Relaxed structures: Ga2SbBr

In Ga2SbBr, every Ga atom was replaced by Al or In. Each began in the structure of Ga2SbBr, and the atoms and the lattice relaxed within its symmetry.

Al2SbBr (Cm), held on the lattice of Ga2SbBr, relaxed in PBE+D3(BJ):
{"group": "Cm", "cell": {"a": 16.087, "b": 4.297, "c": 10.279, "beta": 106.26}, "sites": [["Al", "2a", 0.0996, 0.5, 0.0475], ["Al", "2a", 0.1204, 0, 0.4239], ["Al", "2a", 0.2202, 0.5, 0.4998], ["Al", "2a", 0.2451, 0.5, 0.764], ["Al", "2a", 0.3027, 0, 0.4373], ["Al", "2a", 0.4504, 0, 0.8705], ["Br", "2a", 0.1933, 0, 0.0772], ["Br", "2a", 0.351, 0.5, 0.3186], ["Br", "2a", 0.4401, 0, 0.6209], ["Sb", "2a", 0.051, 0.5, 0.2835], ["Sb", "2a", 0.1395, 0, 0.6936], ["Sb", "2a", 0.3867, 0.5, 0.9632]]}
